Relaxed structures: Ga4PAs3

In Ga4PAs3, every Ga atom was replaced by Al or In. Each began in the structure of Ga4PAs3, and the atoms and the lattice relaxed within its symmetry.

Ga4PAs3 (Pmm2), relaxed in AM05 (SIESTA):
{"group": "Pmm2", "cell": {"a": 3.992, "b": 7.985, "c": 5.629}, "sites": [["As", "1b", 0, 0.5, 0.2496], ["As", "2h", 0.5, 0.2461, 0.75], ["Ga", "1c", 0.5, 0, 0.4871], ["Ga", "1d", 0.5, 0.5, 0.5041], ["Ga", "2g", 0, 0.2428, 0.0046], ["P", "1a", 0, 0, 0.2502]]}

Al4PAs3 (Pmm2), relaxed in AM05 (SIESTA):
{"group": "Pmm2", "cell": {"a": 3.995, "b": 7.992, "c": 5.638}, "sites": [["Al", "1c", 0.5, 0, 0.4875], ["Al", "1d", 0.5, 0.5, 0.5039], ["Al", "2g", 0, 0.2433, 0.0044], ["As", "1b", 0, 0.5, 0.2495], ["As", "2h", 0.5, 0.2461, 0.75], ["P", "1a", 0, 0, 0.2504]]}

In4PAs3 (Pmm2), relaxed in AM05 (SIESTA):
{"group": "Pmm2", "cell": {"a": 4.294, "b": 8.6, "c": 6.064}, "sites": [["As", "1b", 0, 0.5, 0.249], ["As", "2h", 0.5, 0.2464, 0.7498], ["In", "1c", 0.5, 0, 0.4886], ["In", "1d", 0.5, 0.5, 0.5038], ["In", "2g", 0, 0.2438, 0.0043], ["P", "1a", 0, 0, 0.2504]]}

Al4PAs3 (Pmm2), held on the lattice of Ga4PAs3, relaxed in AM05 (SIESTA):
{"group": "Pmm2", "cell": {"a": 3.99, "b": 7.987, "c": 5.631}, "sites": [["Al", "1c", 0.5, 0, 0.4876], ["Al", "1d", 0.5, 0.5, 0.504], ["Al", "2g", 0, 0.2433, 0.0044], ["As", "1b", 0, 0.5, 0.2494], ["As", "2h", 0.5, 0.2461, 0.7499], ["P", "1a", 0, 0, 0.2504]]}
